Relaxed structures: InAlAsSb

The amount of Sn in InAlAsSb was varied, by putting it in place of one As atom (next to 4 Al) in cells of 36 and 24 atoms. In each cell the atoms and the lattice relaxed.

Sn substituting for As (next to 4 Al) in InAlAsSb (P3m1), 11.1% Sn, spin-polarized, relaxed in r2SCAN (VASP):
{"group": "P31m", "cell": {"a": 7.524, "c": 21.434}, "sites": [["Al", "1a", 0, 0, 0.1707], ["Al", "2b", "1/3", "2/3", 0.1643], ["Al", "3c", 0, 0.3483, 0.0181], ["Al", "3c", 0, 0.6649, 0.3336], ["As", "1a", 0, 0, 0.53], ["As", "2b", "1/3", "2/3", 0.0486], ["As", "2b", "1/3", "2/3", 0.5309], ["As", "3c", 0, 0.3322, 0.3654], ["In", "1a", 0, 0, 0.652], ["In", "2b", "1/3", "2/3", 0.6536], ["In", "3c", 0, 0.3337, 0.4893], ["In", "3c", 0, 0.6698, 0.8378], ["Sb", "3c", 0, 0.3374, 0.8918], ["Sb", "3c", 0, 0.6638, 0.2091], ["Sb", "3c", 0, 0.6683, 0.7068], ["Sn", "1a", 0, 0, 0.0466]]}

Sn substituting for As (next to 4 Al) in InAlAsSb (P3m1), 11.1% Sn, spin-polarized, relaxed in PBEsol (VASP):
{"group": "P31m", "cell": {"a": 7.506, "c": 21.332}, "sites": [["Al", "1a", 0, 0, 0.1702], ["Al", "2b", "1/3", "2/3", 0.1645], ["Al", "3c", 0, 0.3482, 0.0182], ["Al", "3c", 0, 0.665, 0.3341], ["As", "1a", 0, 0, 0.5298], ["As", "2b", "1/3", "2/3", 0.0481], ["As", "2b", "1/3", "2/3", 0.5309], ["As", "3c", 0, 0.3322, 0.3652], ["In", "1a", 0, 0, 0.652], ["In", "2b", "1/3", "2/3", 0.6538], ["In", "3c", 0, 0.3338, 0.4894], ["In", "3c", 0, 0.67, 0.8378], ["Sb", "3c", 0, 0.3375, 0.8917], ["Sb", "3c", 0, 0.6642, 0.2091], ["Sb", "3c", 0, 0.6686, 0.707], ["Sn", "1a", 0, 0, 0.0457]]}

Sn substituting for As (next to 4 Al) in InAlAsSb (P3m1), 16.7% Sn, relaxed in r2SCAN (VASP):
24
Lattice="2.1713 -3.7608 0 -4.3426 0 0 0 0 -43.3272" pbc="T T T"
Sb 0 0 -40.766
In -2.171 -1.254 -39.599
Sb -2.171 -1.254 -36.781
In 0 -2.507 -35.636
As 0 -2.507 -33.001
In 0 0 -32.128
As 0 0 -29.463
Al -2.171 -1.254 -28.785
Sb -2.171 -1.254 -26.109
Al 0 -2.507 -25.202
As 0 -2.507 -22.73
Al 0 0 -22.044
Sb 0 0 -19.38
In -2.171 -1.254 -18.241
Sb -2.171 -1.254 -15.445
In 0 -2.507 -14.285
As 0 -2.507 -11.673
In 0 0 -10.772
As 0 0 -8.129
Al -2.171 -1.254 -7.426
Sb -2.171 -1.254 -4.764
Al 0 -2.507 -3.821
Sn 0 -2.507 -1.141
Al 0 0 -0.111

Sn substituting for As (next to 4 Al) in InAlAsSb (P3m1), 16.7% Sn, relaxed in PBEsol (VASP):
24
Lattice="2.1647 -3.7494 0 -4.3294 0 0 0 0 -43.18" pbc="T T T"
Sb 0 0 -40.624
In -2.165 -1.25 -39.457
Sb -2.165 -1.25 -36.659
In 0 -2.5 -35.513
As 0 -2.5 -32.891
In 0 0 -32.017
As 0 0 -29.364
Al -2.165 -1.25 -28.693
Sb -2.165 -1.25 -26.021
Al 0 -2.5 -25.112
As 0 -2.5 -22.64
Al 0 0 -21.973
Sb 0 0 -19.308
In -2.165 -1.25 -18.175
Sb -2.165 -1.25 -15.39
In 0 -2.5 -14.238
As 0 -2.5 -11.631
In 0 0 -10.741
As 0 0 -8.102
Al -2.165 -1.25 -7.415
Sb -2.165 -1.25 -4.754
Al 0 -2.5 -3.813
Sn 0 -2.5 -1.142
Al 0 0 -0.101
